Relaxed structures from a DFT study of Ta on Mo's site in MoS2 (R3m)

They can include metastable forms and reference structures, such as a clean host or a free molecule. Learned potentials proposed many of the starting structures, and made any amorphous part.

A periodic cell (Mo15S32Ta, charge +1), relaxed in r2SCAN+rVV10:
48
Lattice="6.3508 -3.6667 -6.1949 0 7.3333 -6.1949 6.3508 3.6667 6.1949" pbc="T T T"
S 6.355 -1.783 -7.759
S 4.766 0.933 -7.751
S 3.188 3.656 -7.754
S 6.355 3.665 -7.752
S 1.628 6.394 -7.76
S 11.082 6.394 -7.761
Mo 4.764 -0.891 -6.195
Mo 7.943 -0.892 -6.193
Mo 3.182 1.834 -6.196
Mo 6.354 1.839 -6.196
Mo 1.606 4.563 -6.203
Mo 4.768 4.578 -6.203
Mo 7.94 4.578 -6.203
Mo 3.205 7.325 -6.198
Mo 9.503 7.325 -6.2
S 4.777 6.417 -4.651
S 6.353 -1.779 -4.635
S 4.766 0.94 -4.64
S 7.941 0.942 -4.638
S 3.188 3.668 -4.646
S 6.354 3.678 -4.647
S 9.521 3.67 -4.645
S 1.626 6.401 -4.641
S 7.932 6.418 -4.65
S 11.083 6.402 -4.642
S 4.778 -0.919 -1.554
S 7.931 -0.92 -1.555
S 1.594 4.599 -1.553
S 3.171 7.322 -1.557
S 6.354 7.327 -1.552
S 3.177 1.839 -1.543
S 6.353 1.837 -1.546
S 9.531 1.838 -1.546
S 4.765 4.583 -1.547
S 7.942 4.583 -1.549
Mo 6.355 -0.002 -0.004
Mo 4.76 2.747 0.005
Mo 7.948 2.747 0.003
Mo 3.176 5.501 0.001
Mo 6.354 5.498 0
Mo 4.752 8.229 -0.007
S 3.174 1.84 1.545
S 6.356 1.839 1.548
S 9.534 1.841 1.542
S 6.355 7.341 1.54
S 4.766 4.592 1.553
S 7.945 4.592 1.551
Ta 6.354 3.664 6.188

A periodic cell (Mo15S32Ta, charge -1), relaxed in r2SCAN+rVV10:
48
Lattice="6.3508 -3.6667 -6.1949 0 7.3333 -6.1949 6.3508 3.6667 6.1949" pbc="T T T"
Ta 6.353 3.667 -12.374
S 6.352 -1.794 -7.754
S 11.084 6.4 -7.75
S 4.765 0.925 -7.737
S 7.94 0.925 -7.736
S 3.184 3.663 -7.736
S 6.352 3.667 -7.734
S 9.52 3.663 -7.736
S 1.618 6.4 -7.748
S 4.771 6.414 -7.733
S 7.933 6.414 -7.733
Mo 4.756 -0.9 -6.179
Mo 7.948 -0.899 -6.179
Mo 3.183 1.837 -6.179
Mo 6.352 1.837 -6.179
Mo 9.521 1.837 -6.178
Mo 1.601 4.567 -6.179
Mo 4.767 4.581 -6.178
Mo 7.937 4.581 -6.178
Mo 11.103 4.568 -6.179
Mo 3.195 7.332 -6.178
Mo 6.352 7.327 -6.177
Mo 9.509 7.333 -6.178
S 6.352 -1.795 -4.605
S 4.765 0.924 -4.62
S 7.939 0.924 -4.62
S 3.183 3.663 -4.62
S 6.352 3.667 -4.622
S 9.521 3.663 -4.619
S 1.621 6.397 -4.606
S 4.77 6.414 -4.622
S 7.934 6.414 -4.622
S 11.085 6.399 -4.606
S 3.179 1.834 -1.534
S 6.352 1.832 -1.533
S 9.525 1.834 -1.534
S 4.763 4.584 -1.534
S 7.94 4.585 -1.534
S 6.352 7.333 -1.534
Mo 4.764 2.751 0.018
Mo 7.939 2.751 0.018
Mo 6.352 5.501 0.018
S 3.176 1.833 1.568
S 6.352 1.832 1.571
S 9.528 1.833 1.567
S 4.762 4.585 1.571
S 7.942 4.585 1.571
S 6.352 7.336 1.567

A periodic cell (Mo15S32Ta, atomic moments summing to 0.9 μB), relaxed in r2SCAN+rVV10:
48
Lattice="6.3508 -3.6667 -6.1949 0 7.3333 -6.1949 6.3508 3.6667 6.1949" pbc="T T T"
S 6.355 -1.786 -7.765
S 4.766 0.931 -7.753
S 3.187 3.66 -7.756
S 6.355 3.667 -7.754
S 1.626 6.398 -7.765
S 11.084 6.398 -7.765
Mo 4.762 -0.893 -6.196
Mo 7.946 -0.893 -6.195
Mo 3.183 1.836 -6.197
Mo 6.354 1.839 -6.197
Mo 9.526 1.837 -6.196
Mo 1.605 4.566 -6.201
Mo 4.769 4.58 -6.201
Mo 7.939 4.58 -6.201
Mo 3.202 7.329 -6.198
Mo 9.507 7.329 -6.199
S 6.354 -1.785 -4.629
S 4.767 0.935 -4.639
S 7.942 0.935 -4.638
S 3.187 3.666 -4.643
S 6.354 3.674 -4.645
S 9.521 3.667 -4.642
S 1.625 6.4 -4.635
S 4.776 6.416 -4.646
S 7.934 6.416 -4.646
S 11.084 6.401 -4.634
S 4.776 -0.918 -1.556
S 7.933 -0.918 -1.556
S 1.592 4.597 -1.557
S 4.765 4.584 -1.551
S 7.943 4.585 -1.551
S 3.171 7.327 -1.56
S 6.354 7.331 -1.553
S 3.179 1.838 -1.548
S 6.354 1.836 -1.549
S 9.53 1.838 -1.549
Ta 0.003 0.001 -0.005
Mo 6.354 -0.003 -0.003
Mo 4.763 2.75 0.002
Mo 7.945 2.75 0.001
Mo 6.354 5.5 -0.001
Mo 4.753 8.232 -0.006
S 3.177 1.837 1.547
S 9.532 1.838 1.546
S 6.354 7.339 1.544
S 6.355 1.836 1.551
S 4.765 4.59 1.553
S 7.944 4.589 1.552

A periodic cell (Mo31S64Ta, charge -1), relaxed in r2SCAN+rVV10:
96
Lattice="-12.7017 0 0 -6.3508 -11 0 -6.3508 -3.6667 12.3898" pbc="T T T"
Ta -6.351 -10.999 0
Mo -14.289 -8.249 0.001
Mo -11.115 -8.249 0.001
Mo -7.947 -8.234 0.001
Mo -4.755 -8.235 0.001
Mo -12.702 -5.5 0.001
Mo -9.52 -5.495 0
Mo -6.352 -5.495 0
Mo -3.183 -5.495 0.001
Mo -11.106 -2.763 0.001
Mo -7.936 -2.751 0
Mo -4.767 -2.752 0
Mo -1.596 -2.763 0.001
Mo -9.511 0.001 0.001
Mo -6.351 -0.007 0.001
Mo -3.193 0 0.001
S -15.876 -9.165 1.552
S -12.702 -9.168 1.553
S -9.527 -9.166 1.552
S -6.351 -9.134 1.571
S -14.291 -6.415 1.553
S -11.113 -6.415 1.553
S -7.939 -6.41 1.557
S -4.763 -6.41 1.556
S -12.702 -3.668 1.552
S -9.522 -3.67 1.557
S -6.351 -3.666 1.556
S -3.18 -3.67 1.556
S -11.087 -0.932 1.572
S -7.934 -0.919 1.556
S -4.769 -0.918 1.556
S -1.614 -0.931 1.571
S -19.052 -10.999 4.639
S -15.877 -10.999 4.64
S -12.701 -10.999 4.639
S -9.526 -10.999 4.64
S -17.464 -8.25 4.64
S -14.289 -8.25 4.638
S -11.113 -8.25 4.638
S -7.939 -8.25 4.64
S -15.877 -5.5 4.639
S -12.701 -5.5 4.638
S -9.526 -5.5 4.639
S -6.351 -5.5 4.64
S -14.289 -2.75 4.64
S -11.114 -2.75 4.64
S -7.938 -2.749 4.64
S -4.763 -2.749 4.64
Mo -17.465 -10.083 6.194
Mo -14.29 -10.082 6.193
Mo -11.115 -10.082 6.193
Mo -7.939 -10.083 6.194
Mo -15.877 -7.333 6.193
Mo -12.702 -7.333 6.193
Mo -9.527 -7.333 6.193
Mo -6.351 -7.332 6.194
Mo -14.29 -4.583 6.193
Mo -11.114 -4.583 6.193
Mo -7.939 -4.583 6.194
Mo -4.763 -4.583 6.194
Mo -12.702 -1.833 6.194
Mo -9.527 -1.833 6.194
Mo -6.351 -1.832 6.194
Mo -3.176 -1.833 6.194
S -19.053 -10.999 7.75
S -15.877 -10.999 7.75
S -12.702 -10.999 7.749
S -9.527 -11 7.75
S -17.465 -8.249 7.75
S -14.289 -8.249 7.749
S -11.114 -8.249 7.749
S -7.939 -8.249 7.75
S -15.876 -5.5 7.748
S -12.702 -5.5 7.749
S -9.527 -5.5 7.749
S -14.29 -2.75 7.749
S -11.114 -2.75 7.75
S -6.351 -5.499 7.75
S -7.938 -2.75 7.75
S -4.764 -2.75 7.75
S -22.226 -12.832 10.841
S -19.052 -12.834 10.84
S -15.878 -12.832 10.841
S -12.701 -12.802 10.821
S -20.641 -10.082 10.84
S -17.463 -10.082 10.84
S -14.29 -10.077 10.834
S -11.113 -10.077 10.835
S -19.052 -7.335 10.841
S -15.872 -7.336 10.834
S -12.702 -7.333 10.836
S -9.53 -7.336 10.835
S -17.438 -4.598 10.82
S -14.284 -4.585 10.835
S -11.119 -4.585 10.835
S -7.964 -4.598 10.822

A periodic cell (Mo15S32Ta, net moment 1 μB), relaxed in HSE06:
48
Lattice="6.3508 -3.6667 -6.1949 0 7.3333 -6.1949 6.3508 3.6667 6.1949" pbc="T T T"
S 6.354 -1.785 -7.746
S 4.766 0.931 -7.733
S 7.942 0.931 -7.733
S 3.187 3.661 -7.736
S 6.354 3.667 -7.735
S 9.521 3.661 -7.736
S 1.625 6.399 -7.745
S 4.776 6.416 -7.732
S 7.932 6.416 -7.732
S 11.083 6.398 -7.746
Mo 4.762 -0.894 -6.196
Mo 7.947 -0.894 -6.195
Mo 3.183 1.835 -6.197
Mo 6.354 1.839 -6.197
Mo 1.605 4.565 -6.201
Mo 4.77 4.579 -6.201
Mo 7.94 4.579 -6.201
Mo 3.202 7.328 -6.198
Mo 6.355 7.33 -6.198
Mo 9.507 7.329 -6.199
S 4.767 0.935 -4.658
S 7.942 0.935 -4.657
S 3.188 3.666 -4.662
S 6.354 3.674 -4.664
S 9.522 3.667 -4.661
S 1.625 6.4 -4.654
S 4.776 6.416 -4.665
S 7.934 6.416 -4.665
S 11.084 6.401 -4.654
S 6.354 -1.785 -4.648
S 3.178 1.839 -1.529
S 6.353 1.837 -1.53
S 9.529 1.839 -1.529
S 4.765 4.585 -1.532
S 7.943 4.586 -1.532
S 6.354 7.332 -1.534
Ta 0.004 0 -0.005
Mo 4.763 2.749 0.002
Mo 7.945 2.749 0.001
Mo 3.175 5.502 -0.001
Mo 6.354 5.5 -0.001
Mo 4.753 8.232 -0.006
S 3.177 1.837 1.528
S 6.355 1.836 1.532
S 9.532 1.838 1.527
S 4.765 4.59 1.534
S 7.944 4.589 1.533
S 6.355 7.339 1.525

A periodic cell (Mo15S32Ta, charge -1), relaxed in HSE06:
48
Lattice="6.3508 -3.6667 -6.1949 0 7.3333 -6.1949 6.3508 3.6667 6.1949" pbc="T T T"
Ta 6.353 3.666 -12.374
S 6.351 -1.793 -7.735
S 4.764 0.926 -7.717
S 7.939 0.926 -7.717
S 3.184 3.664 -7.717
S 6.352 3.668 -7.715
S 9.519 3.664 -7.717
S 1.618 6.401 -7.729
S 4.77 6.415 -7.714
S 7.933 6.415 -7.714
S 11.084 6.4 -7.731
Mo 4.756 -0.9 -6.18
Mo 7.948 -0.9 -6.179
Mo 3.183 1.836 -6.179
Mo 6.352 1.836 -6.179
Mo 9.522 1.836 -6.178
Mo 1.601 4.566 -6.179
Mo 4.768 4.58 -6.178
Mo 7.937 4.58 -6.178
Mo 11.103 4.567 -6.179
Mo 3.195 7.332 -6.178
Mo 6.352 7.326 -6.177
Mo 9.51 7.332 -6.178
S 6.352 -1.795 -4.625
S 4.765 0.924 -4.639
S 7.939 0.924 -4.639
S 3.183 3.663 -4.639
S 6.352 3.667 -4.641
S 9.521 3.663 -4.639
S 1.621 6.397 -4.625
S 4.77 6.414 -4.641
S 7.935 6.414 -4.641
S 11.085 6.399 -4.626
S 3.178 1.835 -1.515
S 6.351 1.833 -1.514
S 9.524 1.835 -1.515
S 4.763 4.585 -1.515
S 7.94 4.585 -1.515
S 6.351 7.334 -1.515
Mo 4.765 2.75 0.018
Mo 7.94 2.75 0.018
Mo 6.352 5.5 0.018
S 3.176 1.833 1.549
S 9.528 1.833 1.548
S 6.352 7.336 1.548
S 6.352 1.831 1.552
S 4.762 4.585 1.552
S 7.942 4.585 1.552

A periodic cell (Mo15S32Ta, charge +1), relaxed in HSE06:
48
Lattice="6.3508 -3.6667 -6.1949 0 7.3333 -6.1949 6.3508 3.6667 6.1949" pbc="T T T"
S 6.355 -1.782 -7.74
S 4.766 0.934 -7.732
S 7.944 0.933 -7.729
S 3.187 3.657 -7.735
S 6.354 3.666 -7.733
S 9.521 3.656 -7.733
S 1.627 6.395 -7.741
S 4.778 6.415 -7.73
S 7.93 6.414 -7.731
S 11.082 6.395 -7.741
Mo 4.764 -0.892 -6.195
Mo 7.944 -0.893 -6.193
Mo 3.182 1.833 -6.196
Mo 6.354 1.838 -6.196
Mo 1.606 4.562 -6.203
Mo 4.768 4.577 -6.203
Mo 7.94 4.577 -6.203
Mo 3.205 7.324 -6.198
Mo 9.503 7.324 -6.2
S 6.353 -1.779 -4.654
S 4.766 0.94 -4.659
S 7.941 0.942 -4.657
S 3.188 3.668 -4.665
S 6.354 3.678 -4.666
S 9.521 3.67 -4.664
S 1.626 6.401 -4.66
S 4.777 6.417 -4.67
S 7.933 6.418 -4.669
S 11.083 6.402 -4.661
S 3.177 1.84 -1.524
S 6.353 1.838 -1.527
S 9.531 1.838 -1.527
S 4.764 4.583 -1.528
S 7.942 4.584 -1.53
S 6.354 7.328 -1.533
Mo 6.355 -0.003 -0.004
Mo 4.76 2.746 0.005
Mo 7.948 2.747 0.003
Mo 3.176 5.5 0.001
Mo 6.354 5.498 0
Mo 4.752 8.229 -0.007
S 3.174 1.84 1.526
S 6.356 1.839 1.529
S 9.534 1.841 1.523
S 4.766 4.592 1.534
S 7.945 4.592 1.532
S 6.355 7.341 1.521
Ta 6.355 3.663 6.188

A periodic cell (Mo15S32Ta, net moment 1 μB), relaxed in DD-RSH-CAM:
48
Lattice="6.3508 -3.6667 -6.1949 0 7.3333 -6.1949 6.3508 3.6667 6.1949" pbc="T T T"
S 6.354 -1.785 -7.745
S 4.766 0.931 -7.733
S 7.942 0.931 -7.732
S 3.187 3.661 -7.736
S 6.354 3.668 -7.735
S 9.521 3.661 -7.735
S 1.625 6.399 -7.745
S 4.776 6.416 -7.732
S 7.932 6.416 -7.732
S 11.083 6.398 -7.745
Mo 4.762 -0.894 -6.196
Mo 7.947 -0.894 -6.195
Mo 3.183 1.835 -6.197
Mo 6.354 1.839 -6.197
Mo 1.605 4.565 -6.201
Mo 4.77 4.579 -6.201
Mo 7.94 4.579 -6.201
Mo 3.202 7.328 -6.198
Mo 6.355 7.33 -6.198
Mo 9.507 7.329 -6.199
S 4.767 0.935 -4.658
S 7.942 0.935 -4.658
S 3.188 3.666 -4.662
S 6.354 3.674 -4.664
S 9.522 3.667 -4.662
S 1.625 6.4 -4.654
S 4.776 6.416 -4.666
S 7.934 6.416 -4.666
S 11.084 6.401 -4.654
S 6.354 -1.785 -4.649
S 3.178 1.839 -1.528
S 6.353 1.837 -1.53
S 9.529 1.839 -1.529
S 4.765 4.585 -1.531
S 7.942 4.586 -1.532
S 6.354 7.332 -1.533
Ta 0.004 0 -0.005
Mo 4.763 2.749 0.002
Mo 7.945 2.749 0.001
Mo 3.175 5.502 -0.001
Mo 6.354 5.5 -0.001
Mo 4.753 8.231 -0.006
S 3.177 1.837 1.527
S 6.355 1.836 1.531
S 9.532 1.838 1.526
S 4.765 4.59 1.533
S 7.944 4.589 1.533
S 6.355 7.339 1.524

A periodic cell (Mo15S32Ta, charge -1), relaxed in DD-RSH-CAM:
48
Lattice="6.3508 -3.6667 -6.1949 0 7.3333 -6.1949 6.3508 3.6667 6.1949" pbc="T T T"
Ta 6.353 3.666 -12.374
S 6.351 -1.793 -7.734
S 4.764 0.926 -7.717
S 7.939 0.926 -7.717
S 3.184 3.664 -7.717
S 6.352 3.668 -7.715
S 9.519 3.664 -7.717
S 1.618 6.401 -7.729
S 4.77 6.415 -7.713
S 7.933 6.415 -7.713
S 11.084 6.4 -7.731
Mo 4.756 -0.9 -6.18
Mo 7.948 -0.9 -6.179
Mo 3.183 1.836 -6.179
Mo 6.352 1.836 -6.179
Mo 9.522 1.836 -6.178
Mo 1.601 4.566 -6.179
Mo 4.768 4.58 -6.178
Mo 7.937 4.58 -6.178
Mo 11.103 4.567 -6.179
Mo 3.195 7.332 -6.178
Mo 6.352 7.326 -6.177
Mo 9.51 7.332 -6.178
S 6.352 -1.795 -4.625
S 4.765 0.924 -4.64
S 7.939 0.924 -4.64
S 3.183 3.663 -4.639
S 6.352 3.667 -4.641
S 9.521 3.663 -4.639
S 1.621 6.397 -4.625
S 4.77 6.414 -4.641
S 7.935 6.414 -4.641
S 11.085 6.399 -4.626
S 3.178 1.835 -1.514
S 6.351 1.833 -1.514
S 9.524 1.835 -1.515
S 4.763 4.585 -1.514
S 7.94 4.585 -1.515
S 6.351 7.334 -1.514
Mo 4.765 2.75 0.018
Mo 7.94 2.75 0.018
Mo 6.352 5.5 0.018
S 3.176 1.833 1.548
S 9.528 1.833 1.548
S 6.352 7.336 1.547
S 6.352 1.832 1.552
S 4.762 4.585 1.552
S 7.942 4.585 1.552

A periodic cell (Mo15S32Ta, charge +1), relaxed in DD-RSH-CAM:
48
Lattice="6.3508 -3.6667 -6.1949 0 7.3333 -6.1949 6.3508 3.6667 6.1949" pbc="T T T"
S 6.355 -1.782 -7.739
S 4.766 0.934 -7.731
S 7.944 0.933 -7.729
S 3.187 3.657 -7.735
S 6.354 3.666 -7.733
S 9.521 3.657 -7.733
S 1.627 6.395 -7.74
S 4.778 6.415 -7.73
S 7.93 6.414 -7.731
S 11.082 6.395 -7.741
Mo 4.764 -0.892 -6.195
Mo 7.944 -0.893 -6.193
Mo 3.182 1.833 -6.196
Mo 6.354 1.838 -6.196
Mo 1.606 4.562 -6.203
Mo 4.768 4.577 -6.203
Mo 7.94 4.577 -6.203
Mo 3.205 7.324 -6.198
Mo 9.504 7.324 -6.2
S 6.353 -1.779 -4.654
S 4.766 0.94 -4.659
S 7.941 0.942 -4.657
S 3.188 3.668 -4.666
S 6.354 3.678 -4.667
S 9.521 3.67 -4.664
S 1.626 6.401 -4.661
S 4.777 6.417 -4.67
S 7.933 6.418 -4.669
S 11.083 6.402 -4.661
S 3.177 1.84 -1.523
S 6.353 1.838 -1.527
S 9.531 1.838 -1.526
S 4.764 4.583 -1.527
S 7.942 4.584 -1.53
S 6.354 7.328 -1.532
Mo 6.355 -0.003 -0.004
Mo 4.76 2.746 0.005
Mo 7.948 2.747 0.003
Mo 3.176 5.5 0.001
Mo 6.354 5.498 0
Mo 4.752 8.229 -0.007
S 3.174 1.84 1.525
S 6.356 1.839 1.529
S 9.534 1.841 1.523
S 4.766 4.592 1.534
S 7.945 4.592 1.531
S 6.355 7.341 1.521
Ta 6.355 3.663 6.188
